Relaxed structures: Ca4PrB3O10

One point defect at a time was put into Ca4PrB3O10: B vacancy (site 1 of 2); O vacancy (site 2 of 6); O vacancy (site 5 of 6). The perfect cell has 36 atoms. Its lattice was held, and the atoms relaxed.

Ca4PrB3O10 (Cm), spin-polarized, relaxed in PBEsol:
{"group": "Cm", "cell": {"a": 8.071, "b": 16.001, "c": 3.566, "beta": 101.35}, "sites": [["B", "2a", 0.2642, 0, 0.6274], ["B", "4b", 0.1875, 0.3052, 0.2434], ["Ca", "4b", 0.0004, 0.1135, 0.0018], ["Ca", "4b", 0.3733, 0.1828, 0.6649], ["O", "2a", 0.3225, 0.5, 0.9166], ["O", "2a", 0.4396, 0, 0.725], ["O", "4b", 0.0452, 0.354, 0.2407], ["O", "4b", 0.175, 0.2298, 0.0526], ["O", "4b", 0.1784, 0.0751, 0.5792], ["O", "4b", 0.3435, 0.331, 0.443], ["Pr", "2a", 0.1448, 0.5, 0.3332]]}

Ca4PrB3O10 (Cm), spin-polarized, relaxed in r2SCAN:
{"group": "Cm", "cell": {"a": 8.1, "b": 16.072, "c": 3.592, "beta": 101.44}, "sites": [["B", "2a", 0.2359, 0.5, 0.3729], ["B", "4b", 0.3127, 0.1948, 0.7565], ["Ca", "4b", 0.1264, 0.3171, 0.3344], ["Ca", "4b", 0.499, 0.3864, 0.9985], ["O", "2a", 0.0617, 0.5, 0.276], ["O", "2a", 0.1768, 0, 0.0829], ["O", "4b", 0.1577, 0.169, 0.5587], ["O", "4b", 0.3214, 0.4255, 0.4208], ["O", "4b", 0.325, 0.2696, 0.9465], ["O", "4b", 0.4544, 0.1466, 0.7587], ["Pr", "2a", 0.3546, 0, 0.6665]]}

A neutral B vacancy (site 1 of 2) in Ca4PrB3O10 (Cm), 36-atom cell, spin-polarized, relaxed in r2SCAN:
35
Lattice="1.423 0 -7.0409 -8.0996 0 0.0023 -4.0498 8.0359 0.0011" pbc="T T T"
O -5.276 0 -6.851
O -2.651 0 -6.157
Ca -1.734 2.318 -5.834
Ca -5.784 5.718 -5.833
O -0.005 0.743 -5.477
O -4.055 7.293 -5.475
O -5.76 2.482 -5.015
O -9.81 5.554 -5.014
Pr -4.38 0 -4.705
B -4.678 3.122 -4.467
B -8.727 4.914 -4.466
O -3.507 2.364 -4.373
O -7.557 5.672 -4.372
O -8.798 3.632 -3.951
O -4.748 4.404 -3.952
Ca -7.366 1.804 -3.476
Ca -3.316 6.232 -3.478
O -5.954 0 -3.02
O -3.081 0 -2.498
Ca -2.586 2.927 -2.35
Ca -6.636 5.109 -2.349
B -1.715 0 -2.198
O -1.062 1.2 -2.052
O -5.111 6.836 -2.051
O -6.55 2.81 -1.565
O -2.501 5.226 -1.566
Pr -4.941 0 -1.073
O -4.338 2.402 -0.786
B -5.46 3.224 -0.818
B -9.509 4.812 -0.817
O -8.388 5.634 -0.784
O -9.572 3.583 -0.206
O -5.522 4.453 -0.207
Ca -8.068 1.843 -0.004
Ca -4.018 6.193 -0.005
